Relaxed structures: Cd2HgSSe2

In Cd2HgSSe2, every Cd atom was replaced by Be, Mg, Zn or Pb. Each began in the structure of Cd2HgSSe2, and the atoms and the lattice relaxed within its symmetry.

Cd2HgSSe2 (Cmc21), relaxed in PBEsol (VASP):
{"group": "Cmc2_1", "cell": {"a": 12.774, "b": 7.373, "c": 6.956}, "sites": [["Cd", "8b", 0.1619, 0.3274, 0.516], ["Hg", "4a", 0, 0.1589, 0.9995], ["S", "4a", 0, 0.1641, 0.6325], ["Se", "8b", 0.166, 0.3335, 0.1364]]}

Mg2HgSSe2 (Cmc21), relaxed in HSE06 (VASP):
{"group": "Cmc2_1", "cell": {"a": 12.572, "b": 7.27, "c": 6.844}, "sites": [["Hg", "4a", 0, 0.1651, 0], ["Mg", "8b", 0.1621, 0.3269, 0.4837], ["S", "4a", 0, 0.171, 0.3767], ["Se", "8b", 0.1706, 0.3394, 0.8596]]}

Zn2HgSSe2 (Cmc21), relaxed in HSE06 (VASP):
{"group": "Cmc2_1", "cell": {"a": 12.158, "b": 7.065, "c": 6.692}, "sites": [["Hg", "4a", 0, 0.1676, 0.0001], ["S", "4a", 0, 0.1814, 0.3846], ["Se", "8b", 0.1757, 0.3437, 0.8542], ["Zn", "8b", 0.1633, 0.33, 0.4851]]}

Zn2HgSSe2 (Cmc21), relaxed in r2SCAN (VASP):
{"group": "Cmc2_1", "cell": {"a": 12.098, "b": 7.038, "c": 6.672}, "sites": [["Hg", "4a", 0, 0.1692, 0.0002], ["S", "4a", 0, 0.183, 0.3868], ["Se", "8b", 0.177, 0.3456, 0.8527], ["Zn", "8b", 0.1632, 0.3297, 0.4854]]}

Pb2HgSSe2 (Cmc21), relaxed in r2SCAN (VASP):
{"group": "Cmc2_1", "cell": {"a": 17.227, "b": 6.297, "c": 6.346}, "sites": [["Hg", "4a", 0, 0.182, 0.5102], ["Pb", "8b", 0.1583, 0.2698, 0.0616], ["S", "4a", 0, 0.2316, 0.101], ["Se", "8b", 0.1505, 0.2655, 0.6012]]}

Mg2HgSSe2 (Cmc21), held on the lattice of Cd2HgSSe2, relaxed in HSE06 (VASP):
{"group": "Cmc2_1", "cell": {"a": 12.896, "b": 7.439, "c": 7.008}, "sites": [["Hg", "4a", 0, 0.1642, 0.0022], ["Mg", "8b", 0.1616, 0.3272, 0.5158], ["S", "4a", 0, 0.1718, 0.6245], ["Se", "8b", 0.1701, 0.338, 0.1392]]}

Mg2HgSSe2 (Cmc21), held on the lattice of Cd2HgSSe2, relaxed in PBEsol (VASP):
{"group": "Cmc2_1", "cell": {"a": 12.774, "b": 7.373, "c": 6.956}, "sites": [["Hg", "4a", 0, 0.1637, 0.0002], ["Mg", "8b", 0.1616, 0.3265, 0.5162], ["S", "4a", 0, 0.1695, 0.6257], ["Se", "8b", 0.1695, 0.338, 0.1393]]}

Mg2HgSSe2 (Cmc21), held on the lattice of Cd2HgSSe2, relaxed in r2SCAN (VASP):
{"group": "Cmc2_1", "cell": {"a": 12.88, "b": 7.433, "c": 7.013}, "sites": [["Hg", "4a", 0, 0.1642, 0.0017], ["Mg", "8b", 0.1619, 0.3274, 0.5157], ["S", "4a", 0, 0.1732, 0.6232], ["Se", "8b", 0.1708, 0.3388, 0.1402]]}
